Crystal record: Cs2KVCl6 (Fm-3m)

The starting structure is a calculated one from the Alexandria database (agm002143683).

Structure relaxed by r2SCAN in the program VASP. Relaxed separately: PBEsol (VASP) and the machine-learned potential MACE-MPA-0.

Computing times, on virtual CPUs of a shared Intel Xeon server
Method | k-points | One run
r2SCAN (VASP) | 5×5×5 | not given
r2SCAN (GPAW) | 5×5×5 | 10 min on 8 CPUs
PBEsol (VASP) | 5×5×5 | not given
TM (VASP) | 5×5×5 | not given
MS2 (VASP) | 5×5×5 | not given
MACE-MPA-0 | n/a | under 1 s on 1 CPU
PBEsol+DMFT (w2dynamics) | 6×6×6 | not given
One run is the wall time to compute the 10-atom cell from scratch, at fixed geometry with those k-points, plus any analysis of its bands, orbitals and charges, which differs between methods. DMFT's k-points and times are for primitive cells, which can have fewer atoms, and one run covers its bands and all the iterations of its loop.

r2SCAN often misses the gap of magnetic compounds like this one. The density of states is a broadened average over interpolated bands, and can be 20% or more from the value at the Fermi level itself. Bulk Cs2KVCl6 was computed with parallel spins. At its relaxed geometry under PBEsol, one antiparallel start ends about 15 meV per magnetic atom higher, and no other order was tried. A review of the runs doubts the density of states, as the average over energy may be far from the value at the Fermi level itself, and can even change the other way.

The crystal is cubic (Fm-3m). Its primitive cell in POSCAR format:
Cs2KVCl6
1.0
0 5.3563 5.3563
5.3563 0 5.3563
5.3563 5.3563 0
Cl K V Cs
6 1 1 2
Direct
0.7228 0.2772 0.2772
0.2772 0.7228 0.7228
0.2772 0.7228 0.2772
0.7228 0.2772 0.7228
0.2772 0.2772 0.7228
0.7228 0.7228 0.2772
0 0 0
0.5 0.5 0.5
0.25 0.25 0.25
0.75 0.75 0.75

Formation energy (eV/atom): r2SCAN gives −2.041, PBEsol gives −1.769, MACE-MPA-0 gives −1.842
Spin moment per atom (μB): r2SCAN gives 0.20, PBEsol gives 0.20
Volume per atom (Å³): r2SCAN gives 30.73, PBEsol gives 29.72, MACE-MPA-0 gives 32.39
Bulk modulus (GPa): MACE-MPA-0 gives 14
Density of states at E_F (states/eV per atom): r2SCAN gives 0.79, PBEsol gives 0.77

It has no band gap in r2SCAN, and the states at the Fermi level are mainly V d. The hybrid HSE06 in the program VASP has no result, as it failed a test of convergence. Dynamical mean-field theory (PBEsol+DMFT in w2dynamics; U = 5.8 eV and J = 0.64 eV on V d; a static U of 4 eV on Cl p) describes the paramagnet at 600 K. Such results depend on U and J, and a gap is typically 0.6 eV off. The paramagnet is an insulator, whose states are 84% V d just below the gap and 89% just above. It has a gap of about 0.9 eV and unscreened d moments of up to 2.0 μB.

At 0 K, MACE-MPA-0 finds a vibration that is very soft or unstable.